Computed properties of Ti3Si3S2O2 (C2)

This crystal was modelled from Ti3Ge3S2O2 (C2; itself made from Ti3O2 by substitution) by replacing Ge by Si.

Method
VASP relaxed the cell in PBE, with PBE PAW potentials (O, Si, S, Ti_sv), a 520 eV cutoff, Gaussian smearing of 0.1 eV.

Computing times, on virtual CPUs of a shared server
Method | k-points | One run
PBE (VASP) | 6×6×7 | 3.7 min on 2 CPUs
One run is the wall time to compute the 10-atom cell from scratch, at fixed geometry with those k-points, plus any analysis of its bands, orbitals and charges, which differs between methods.

The density of states is a broadened average over interpolated bands, and can be 20% or more from the value at the Fermi level itself. The orbitals' densities at the program's own Fermi level add up to more than the PBE density of states. Two such values in three are over 10% too low, and some by half. The formation energy's elemental references include the S8 molecule.

Properties
Method | Formation energy (eV/atom) | Volume per atom (Å³) | Density of states at E_F (states/eV per atom)
PBE | −1.041 | 14.70 | 0.37

It has no band gap in PBE, and the states at the Fermi level are mainly Ti d. The machine-learned potential SevenNet-0 has no result, as it relaxes the parent to another structure.

Structure
data_Ti3Si3S2O2
_symmetry_space_group_name_H-M 'C2'
_symmetry_Int_Tables_number 5
_cell_length_a 9.503
_cell_length_b 6.395
_cell_length_c 5.397
_cell_angle_alpha 90
_cell_angle_beta 116.28
_cell_angle_gamma 90
loop_
_atom_site_label
_atom_site_fract_x
_atom_site_fract_y
_atom_site_fract_z
O1 0.3958 0.0414 0.2724
S1 0.174 0.7468 0.2355
Ti1 0 0.0398 0
Ti2 0.1048 0.4035 0.3777
Si1 0.295 0.2638 0.1566
Si2 0 0.0492 0.5